Relaxed structures: Sn4Ge3Si3

In Sn4Ge3Si3, one Ge atom in 9 (site 1 of 3) was replaced by Pb or Bi. All runs used one cell of 30 atoms, in which the atoms and the lattice relaxed.

Sn4Ge3Si3 (Cm), relaxed in PBEsol:
{"group": "Cm", "cell": {"a": 7.262, "b": 4.199, "c": 17.476, "beta": 98.0}, "sites": [["Ge", "2a", 0.256, 0, 0.7686], ["Ge", "2a", 0.3529, 0.5, 0.5601], ["Ge", "2a", 0.4946, 0.5, 0.9832], ["Si", "2a", 0.1027, 0.5, 0.808], ["Si", "2a", 0.1478, 0.5, 0.9437], ["Si", "2a", 0.3967, 0, 0.1884], ["Sn", "2a", 0.0459, 0, 0.1369], ["Sn", "2a", 0.2049, 0, 0.6151], ["Sn", "2a", 0.3031, 0.5, 0.4089], ["Sn", "2a", 0.4454, 0, 0.337]]}

Pb substituting for Ge (site 1 of 3) in Sn4Ge3Si3 (Cm), 1 in 9, relaxed in PBEsol:
30
Lattice="-0.0036 -7.3252 -0.0009 -6.342 -3.6657 0.0009 2.1167 -1.2221 -17.3958" pbc="T T T"
Sn -2.111 -8.548 -15.003
Sn 0.002 -4.888 -15.003
Sn -4.226 -4.887 -14.825
Si -4.223 -9.744 -14.071
Si -2.09 -6.121 -14.069
Si -0.019 -2.462 -14.071
Sn -4.222 -9.733 -11.494
Sn -2.097 -6.116 -11.493
Sn -0.027 -2.468 -11.494
Sn -4.228 -7.304 -10.263
Sn 0.022 -7.34 -10.303
Sn -2.134 -3.677 -10.263
Ge 0.002 -7.328 -7.688
Ge -4.231 -7.32 -7.64
Ge -2.122 -3.667 -7.64
Sn -2.103 -8.54 -6.728
Sn -4.242 -4.878 -6.707
Sn -0.001 -4.9 -6.728
Ge -2.106 -8.541 -4.067
Ge -4.241 -4.879 -4.053
Ge -0.002 -4.897 -4.067
Si -4.206 -9.754 -3.381
Si -2.139 -6.092 -3.382
Si -0.001 -2.471 -3.381
Si -4.086 -9.684 -1.037
Si -2.261 -6.022 -1.039
Si -0.002 -2.611 -1.037
Ge -4.229 -7.327 -0.293
Pb -0.003 -7.325 -0.286
Ge -2.115 -3.665 -0.293

Bi substituting for Ge (site 1 of 3) in Sn4Ge3Si3 (Cm), 1 in 9, relaxed in PBEsol:
30
Lattice="-0.0046 -7.364 0.0002 -6.3751 -3.686 -0.0002 2.1228 -1.2256 -17.2609" pbc="T T T"
Sn -2.128 -8.591 -14.878
Sn -0.004 -4.911 -14.878
Sn -4.253 -4.911 -14.741
Si -4.251 -9.797 -13.981
Si -2.11 -6.149 -13.979
Si -0.021 -2.47 -13.981
Sn -4.247 -9.799 -11.402
Sn -2.128 -6.138 -11.4
Sn -0.017 -2.473 -11.402
Sn -4.254 -7.354 -10.189
Sn 0.006 -7.37 -10.235
Sn -2.138 -3.689 -10.189
Ge -4.255 -7.362 -7.563
Ge -0.004 -7.364 -7.618
Ge -2.131 -3.684 -7.563
Sn -2.114 -8.583 -6.664
Sn -4.269 -4.902 -6.655
Sn -0.004 -4.927 -6.664
Ge -2.113 -8.584 -3.999
Ge -4.268 -4.903 -3.993
Ge -0.003 -4.928 -3.999
Si -4.224 -9.805 -3.357
Si -2.154 -6.123 -3.358
Si 0 -2.49 -3.357
Si -4.023 -9.685 -1.026
Si -2.359 -6.005 -1.028
Si -0.004 -2.723 -1.026
Bi -0.004 -7.364 -0.39
Ge -4.252 -7.365 -0.282
Ge -2.127 -3.685 -0.282
